Monoclinic Ta3RuCN3 from first principles

This crystal was derived from Mo3RuCN3 (Pm; itself made from MoN by substitution) by replacing Mo by Ta.

Method
Our DFT code relaxed the cell in r2SCAN, with our DFT code's soft PAW datasets, plane waves to 500 eV, Gaussian smearing of 0.1 eV. A copy was also relaxed with the hybrid HSE06 (our DFT code), PBEsol (our DFT code) and optPBE-vdW (VASP).

Computing times, on virtual CPUs of a shared AMD EPYC server
Method | k-points | One run
r2SCAN (our DFT code) | 8×13×7 | 2.3 min on 1 CPU
r2SCAN (VASP) | 8×13×7 | not given
PBEsol (our DFT code) | 8×13×7 | 75 s on 1 CPU
optPBE-vdW (VASP) | 8×13×7 | not given
r2SCAN+SOC (our DFT code) | 8×13×7 | 2.5 min on 2 CPUs
HSE06 (our DFT code) | 7×11×6 | 1.7 min on 4 CPUs
One run is the wall time to compute the 8-atom cell from scratch, at fixed geometry with those k-points, plus any analysis of its bands, orbitals and charges, which differs between methods.

The formation energy's elemental references include diamond-cubic C. HSE06 tends to make a metal's bands too wide and its moments too large, so a GGA is often nearer to measurement. optPBE-vdW is a nonlocal van der Waals functional whose exchange was fitted to molecular dimers. The density of states is a broadened average over interpolated bands, and can be 20% or more from the value at the Fermi level itself.

Structure
The crystal is monoclinic (Pm). Its primitive cell in POSCAR format:
Ta3RuCN3
1.0
5.2426 0 -0.1629
0 2.9289 0
-0.1978 0 5.6692
C N Ta Ru
1 3 3 1
Direct
0.661 0.5 0.7419
0.6794 0.5 0.231
0.1255 0 0.7762
0.1538 0 0.2671
0.9918 0.5 0.0069
0.006 0.5 0.5103
0.4848 0 0.9837
0.5644 0 0.4829

Properties
Property | Method and value
Formation energy (eV/atom) | r2SCAN gives −0.751, HSE06 gives −0.707, PBEsol gives −0.748, optPBE-vdW gives −0.707
Volume per atom (Å³) | r2SCAN gives 10.87, HSE06 gives 10.75, PBEsol gives 10.66, optPBE-vdW gives 11.12
Bulk modulus (GPa) | PBEsol gives 307
Density of states at E_F (states/eV per atom) | r2SCAN gives 0.15, HSE06 gives 0.04, PBEsol gives 0.22, optPBE-vdW gives 0.23
Shear modulus (GPa) | PBEsol gives 180
Debye temperature from elasticity (K) | PBEsol gives 546
Highest phonon at Γ (cm⁻¹) | PBEsol gives 694

It has no band gap in r2SCAN, and the states at the Fermi level are mainly Ru d and Ta d. It has none in HSE06 either. The machine-learned potential SevenNet-0 has no result, as it relaxes the crystal to another structure.

Stability
At 0 K, PBEsol finds no imaginary vibration in a supercell of 160 atoms.